Relaxed structures: MgAg

In MgAg, every Mg atom was replaced by Li, Sc or Cd. Each began in the structure of MgAg, and the atoms and the lattice relaxed within its symmetry.

MgAg (Pm-3m), relaxed in TPSS (VASP):
{"group": "Pm-3m", "cell": {"a": 3.312}, "sites": [["Ag", "1a", 0, 0, 0], ["Mg", "1b", 0.5, 0.5, 0.5]]}

LiAg (Pm-3m), relaxed in PBE (VASP):
{"group": "Pm-3m", "cell": {"a": 3.174}, "sites": [["Ag", "1a", 0, 0, 0], ["Li", "1b", 0.5, 0.5, 0.5]]}

LiAg (Pm-3m), relaxed in TPSS (VASP):
{"group": "Pm-3m", "cell": {"a": 3.128}, "sites": [["Ag", "1a", 0, 0, 0], ["Li", "1b", 0.5, 0.5, 0.5]]}

ScAg (Pm-3m), relaxed in TPSS (VASP):
{"group": "Pm-3m", "cell": {"a": 3.41}, "sites": [["Ag", "1a", 0, 0, 0], ["Sc", "1b", 0.5, 0.5, 0.5]]}

CdAg (Pm-3m), relaxed in TPSS (VASP):
{"group": "Pm-3m", "cell": {"a": 3.342}, "sites": [["Ag", "1a", 0, 0, 0], ["Cd", "1b", 0.5, 0.5, 0.5]]}

LiAg (Pm-3m), held on the lattice of MgAg, relaxed in PBE (VASP):
{"group": "Pm-3m", "cell": {"a": 3.334}, "sites": [["Ag", "1a", 0, 0, 0], ["Li", "1b", 0.5, 0.5, 0.5]]}

LiAg (Pm-3m), held on the lattice of MgAg, relaxed in TPSS (VASP):
{"group": "Pm-3m", "cell": {"a": 3.312}, "sites": [["Ag", "1a", 0, 0, 0], ["Li", "1b", 0.5, 0.5, 0.5]]}
